Computed properties of Ba2Zn4AlGaSn2 (Amm2)

This crystal was built from BaZn2AlSn (I4mm) by replacing 50% of the Al by Ga in an ordered pattern.

We optimised the atoms and lattice with plane-wave r2SCAN in our DFT code, keeping the symmetry. For comparison we relaxed it with the hybrid HSE06 (our DFT code), PBEsol (our DFT code) and the machine-learned potential PET-OMat-S.

Computing times, on virtual CPUs of a shared Intel Xeon server
Method | k-points | One run
r2SCAN (our DFT code) | 6×6×5 | 3.5 min on 1 CPU
PBEsol (our DFT code) | 6×6×5 | 88 s on 1 CPU
r2SCAN+D3(BJ) (our DFT code) | 6×6×5 | 2.7 min on 1 CPU
HSE06 (our DFT code) | 6×6×5 | 3.4 min on 8 CPUs
PET-OMat-S | n/a | under 1 s on 1 CPU
One run is the wall time to compute the 10-atom cell from scratch, at fixed geometry with those k-points, plus any analysis of its bands, orbitals and charges, which differs between methods.

HSE06 tends to make a metal's bands too wide and its moments too large, so a GGA is often nearer to measurement. The density of states is a broadened average over interpolated bands, and can be 20% or more from the value at the Fermi level itself.

Property | r2SCAN | HSE06 | PBEsol | PET-OMat-S
Formation energy (eV/atom) | −0.401 | −0.386 | −0.376 | −0.365
Volume per atom (Å³) | 23.95 | 24.29 | 23.13 | 24.71
Bulk modulus (GPa) | n/a | 48 | 53 | 44
Density of states within 0.4 eV of E_F (states/eV per atom) | 0.33 | 0.29 | 0.34 | n/a
Shear modulus (GPa) | n/a | 32 | 28 | 22
Debye temperature from elasticity (K) | n/a | 262 | 248 | 223

It has no band gap in r2SCAN. It has none in HSE06 either. GAM in the program VASP disagrees on the formation energy, giving −0.010 eV/atom.

At 0 K, r2SCAN finds no imaginary vibration at the zone centre.

data_Ba2Zn4AlGaSn2
_symmetry_space_group_name_H-M 'Amm2'
_symmetry_Int_Tables_number 38
_cell_length_a 6.529
_cell_length_b 6.565
_cell_length_c 11.177
_cell_angle_alpha 90
_cell_angle_beta 90
_cell_angle_gamma 90
loop_
_atom_site_label
_atom_site_fract_x
_atom_site_fract_y
_atom_site_fract_z
Ga1 0.5 0 0.8771
Al1 0 0 0.3738
Zn1 0.252 0.2541 0.2632
Sn1 0 0 0.6249
Sn2 0.5 0 0.127
Ba1 0 0 0.9993
Ba2 0.5 0 0.4984